Crystal record: TiIr2 (C2/m)

The starting structure is a calculated one from the Alexandria database (agm005541928).

Method
Structure relaxed by r2SCAN in our DFT code. Relaxed separately: the hybrid HSE06 (our DFT code), PBEsol (our DFT code) and the machine-learned potential MACE-MPA-0.

Computing times, on virtual CPUs of a shared AMD EPYC server
Method | k-points | One run
r2SCAN (our DFT code) | 11×11×7 | 1.8 min on 1 CPU
r2SCAN (VASP) | 11×11×7 | not given
PBEsol (our DFT code) | 11×11×7 | 61 s on 1 CPU
MS1 (VASP) | 11×11×7 | not given
r2SCAN+SOC (our DFT code) | 11×11×7 | 2.1 min on 2 CPUs
HSE06 (our DFT code) | 10×10×7 | 53 s on 8 CPUs
MACE-MPA-0 | n/a | under 1 s on 1 CPU
One run is the wall time to compute the 6-atom cell from scratch, at fixed geometry with those k-points, plus any analysis of its bands, orbitals and charges, which differs between methods.

HSE06 tends to make a metal's bands too wide and its moments too large, so a GGA is often nearer to measurement. The density of states is a broadened average over interpolated bands, and can be 20% or more from the value at the Fermi level itself.

Structure
The crystal is monoclinic (C2/m). Its primitive cell in POSCAR format:
TiIr2
1.0
4.2941 -1.9481 0.0075
4.2941 1.9481 0.0075
-1.4543 0 5.2097
Ti Ir
2 4
Direct
0.3505 0.3505 0.1826
0.6495 0.6495 0.8174
0 0 0
0 0 0.5
0.3247 0.3247 0.672
0.6753 0.6753 0.328

Properties
Property | r2SCAN | HSE06 | PBEsol | MACE-MPA-0
Formation energy (eV/atom) | −0.813 | −0.894 | −0.746 | −0.723
Volume per atom (Å³) | 14.53 | 14.36 | 14.32 | 14.74
Bulk modulus (GPa) | n/a | n/a | 293 | 270
Density of states within 0.4 eV of E_F (states/eV per atom) | 0.56 | 0.36 | 0.61 | n/a
Shear modulus (GPa) | n/a | n/a | 161 | 128
Debye temperature from elasticity (K) | n/a | n/a | 423 | 381

It has no band gap in r2SCAN, and the states at the Fermi level are mainly Ir d and Ti d. It has none in HSE06 either.

Stability
At 0 K, PBEsol finds no imaginary vibration at the zone centre.